Fe2Zn2OF6 (Fd-3m)

The starting structure is that of Hg2Ni2OF6 (Fd-3m), with Ni replaced by Fe, and Hg replaced by Zn.

Method
VASP relaxed the atoms and the lattice in PBE+U, with PBE PAW potentials (O, F, Fe_pv, Zn), a 520 eV cutoff, Gaussian smearing of 0.05 eV, U = 5.3 eV on Fe d and 4×4×4 k-points along the computed cell's own vectors. r2SCAN was run once at that geometry, with no U, from the same starting spins. The spins are collinear and spin–orbit coupling is left out, so no moment has an orbital part. An atom's moment is the part within a sphere round it, so the atoms' moments needn't add up to the cell's. In a test, such moments on V to Ni lay typically 0.2 to 0.4 μB from measured ordered moments. In a test, a search of spin orders like the one below ended with antiparallel spins for three in four known antiferromagnets, and with parallel ones for seven in eight ferromagnets.

Computing times, on virtual CPUs of a shared server
Method | k-points | Work | Runs | Total CPU time
PBE+U (VASP) | 4×4×4 | 1 cell of 22 atoms, relaxed | 6 | 6.4 h
r2SCAN (VASP) | 4×4×4 | 1 cell of 22 atoms, fixed geometry | 1 | 2.1 h
A total includes any relaxation, mostly from another method's geometry, and further runs for band edges, spin states, other properties or references, whose cells and meshes can differ.

A machine-learned potential finds that the relaxed structure, once disturbed, distorts and gains about 77 meV per atom or more. The PBE+U formation energy is against the pure elements, each relaxed by the same method but with no U on Fe. It includes the fitted corrections of Wang et al. (2021) that the Materials Project uses: −0.687 eV for each O, −0.462 eV for each F and −2.256 eV for each Fe. In a test on known compounds, such values lay typically 0.05 eV per atom from measured enthalpies, and over 0.18 in one case of ten. It doesn't show whether the crystal is stable against other compounds.

Structure
The crystal is cubic (Fd-3m). Its 22-atom cell in POSCAR format:
Fe2Zn2OF6
1.0
0 5.0907 5.0907
5.0907 0 5.0907
5.0907 5.0907 0
O F Fe Zn
2 12 4 4
Direct
0.25 0.25 0.25
0 0 0
0.7207 0.2793 0.7207
0.9707 0.9707 0.5293
0.5293 0.5293 0.9707
0.9707 0.5293 0.9707
0.9707 0.5293 0.5293
0.5293 0.9707 0.9707
0.2793 0.7207 0.7207
0.2793 0.2793 0.7207
0.7207 0.7207 0.2793
0.7207 0.2793 0.2793
0.5293 0.9707 0.5293
0.2793 0.7207 0.2793
0.125 0.625 0.625
0.625 0.125 0.625
0.625 0.625 0.125
0.625 0.625 0.625
0.125 0.125 0.625
0.125 0.125 0.125
0.625 0.125 0.125
0.125 0.625 0.125

Spin moments in μB, in the same order of atoms:
PBE+U: 0.00 0.00 0.00 0.04 −0.04 0.00 0.00 0.00 0.00 0.04 −0.04 0.00 0.00 0.00 3.78 3.78 −3.78 −3.78 0.00 0.00 0.00 0.00
r2SCAN: 0.00 0.00 0.00 0.07 −0.07 0.00 0.00 0.00 0.00 0.07 −0.07 0.00 0.00 0.00 3.71 3.71 −3.71 −3.71 0.00 0.00 0.00 0.00

Results
Net spin moment of the 22-atom cell: PBE+U gives 0.00 μB, r2SCAN gives 0.00 μB
Formation energy: PBE+U gives −2.288 eV/atom
Volume: PBE+U gives 11.99 Å³ per atom

In PBE+U the state given has antiparallel spins that cancel, and a gap at the computed k-points. Its spins started with sizes of 5 μB on Fe. The crystal was first relaxed from a start with parallel spins, and two other patterns of signs were then tried at that geometry. The lower lay 7 meV per atom of Fe below the first state, so it was relaxed in its turn and is the one given. The first had parallel spins, with a net moment of 16.00 μB for this cell. So small a difference leaves the true order open. The relaxation kept the symmetry of the atoms and their starting spins. Any distortions of under 0.02 Å were then averaged out.